Relaxed structures: BaGa2As2

Films of BaGa2As2 with (010) faces were cut to different thicknesses. Each has the bulk's composition, and bare surfaces. The in-plane lattice was held at the bulk's, and all atoms relaxed.

BaGa2As2 (P21/c), relaxed in PBEsol (GPAW):
{"group": "P2_1/c", "cell": {"a": 7.449, "b": 9.872, "c": 7.638, "beta": 115.59}, "sites": [["As", "4e", 0.2157, 0.1109, 0.5326], ["As", "4e", 0.2716, 0.6838, 0.4529], ["Ba", "4e", 0.4098, 0.0988, 0.2174], ["Ga", "4e", 0.0557, 0.7101, 0.6288], ["Ga", "4e", 0.0636, 0.0119, 0.7418]]}

The (010) surface of BaGa2As2 (P21/c), 4.9 Å film, relaxed in PBEsol (GPAW):
10
Lattice="7.6382 -0.0002 0 -3.2176 6.7176 0 0 0 17.7009" pbc="T T F"
Ga 2.821 6.303 7.109
Ba 0.302 3.962 7.424
As 4.911 5.128 7.44
As 2.603 1.864 8.441
Ga 0.657 0.466 8.749
Ga 4.476 0.466 8.952
As 6.422 1.864 9.26
Ba 4.121 3.962 10.277
As 1.092 5.128 10.261
Ga -0.998 6.303 10.592

The (010) surface of BaGa2As2 (P21/c), 9.9 Å film, relaxed in PBEsol (GPAW):
20
Lattice="7.6382 -0.0002 0 -3.2176 6.7176 0 0 0 22.6376" pbc="T T F"
Ga 2.861 6.189 7.303
Ba 0.13 3.794 7.468
As 5.029 5.382 7.491
As 2.561 2.127 8.245
Ga 4.26 0.54 8.634
Ga 0.901 0.53 9.107
As 6.315 1.757 9.475
As 0.904 5.257 10.165
Ba 4.042 4.119 10.415
Ga -1.084 6.429 11.192
Ga 5.505 0.288 11.445
Ba 0.378 2.599 12.223
As 3.517 1.46 12.472
As -1.895 4.961 13.162
Ga 3.52 6.188 13.531
Ga 0.161 6.177 14.003
As 1.859 4.59 14.392
As -0.608 1.336 15.146
Ba 4.29 2.924 15.17
Ga 1.56 0.528 15.334

The (010) surface of BaGa2As2 (P21/c), 14.8 Å film, relaxed in PBEsol (GPAW):
30
Lattice="7.6382 -0.0002 0 -3.2176 6.7176 0 0 0 27.5744" pbc="T T F"
Ga 2.878 6.193 7.331
Ba 0.178 3.83 7.518
As 5.017 5.327 7.459
As 2.534 2.046 8.229
Ga 4.294 0.548 8.671
Ga 0.923 0.431 9.144
As 6.363 1.752 9.497
As 0.973 5.277 10.222
Ba 4.068 4.03 10.368
Ga -1.091 6.342 11.257
Ga 5.472 0.365 11.49
Ba 0.404 2.664 12.193
As 3.439 1.433 12.5
As -1.923 4.812 13.157
Ga 3.687 6.259 13.401
Ga -0.132 6.259 14.173
As 1.896 4.812 14.417
As -0.38 1.433 15.075
Ba 4.223 2.664 15.382
Ga 1.653 0.365 16.084
Ga 2.728 6.342 16.318
Ba 0.249 4.03 17.207
As 4.792 5.277 17.352
As 2.544 1.752 18.078
Ga 4.742 0.431 18.43
Ga 0.475 0.549 18.904
As 6.353 2.046 19.345
Ba 3.997 3.83 20.057
As 1.198 5.327 20.115
Ga -0.941 6.193 20.243

The (010) surface of BaGa2As2 (P21/c), 19.7 Å film, relaxed in PBEsol (GPAW):
40
Lattice="7.6382 -0.0002 0 -3.2176 6.7176 0 0 0 32.5112" pbc="T T F"
Ga 2.898 6.178 7.338
Ba 0.198 3.818 7.534
As 5.044 5.331 7.452
As 2.561 2.034 8.209
Ga 4.315 0.534 8.676
Ga 0.944 0.433 9.143
As 6.38 1.743 9.51
As 0.983 5.271 10.246
Ba 4.083 4.027 10.359
Ga -1.084 6.354 11.257
Ga 5.468 0.372 11.503
Ba 0.386 2.667 12.234
As 3.434 1.457 12.485
As -1.923 4.857 13.169
Ga 3.667 6.268 13.423
Ga -0.164 6.33 14.214
As 1.852 4.842 14.432
As -0.426 1.425 15.123
Ba 4.19 2.746 15.337
Ga 1.651 0.43 16.155
Ga 2.769 6.288 16.356
Ba 0.231 3.971 17.174
As 4.847 5.292 17.388
As 2.568 1.876 18.079
Ga 4.584 0.387 18.297
Ga 0.754 0.449 19.088
As 6.344 1.86 19.342
As 0.987 5.261 20.027
Ba 4.035 4.051 20.277
Ga -1.048 6.345 21.008
Ga 5.504 0.363 21.254
Ba 0.338 2.691 22.152
As 3.438 1.447 22.265
As -1.96 4.974 23.001
Ga 3.476 6.285 23.368
Ga 0.105 6.184 23.835
As 1.86 4.684 24.302
Ba 4.222 2.899 24.977
As -0.623 1.387 25.059
Ga 1.523 0.54 25.174
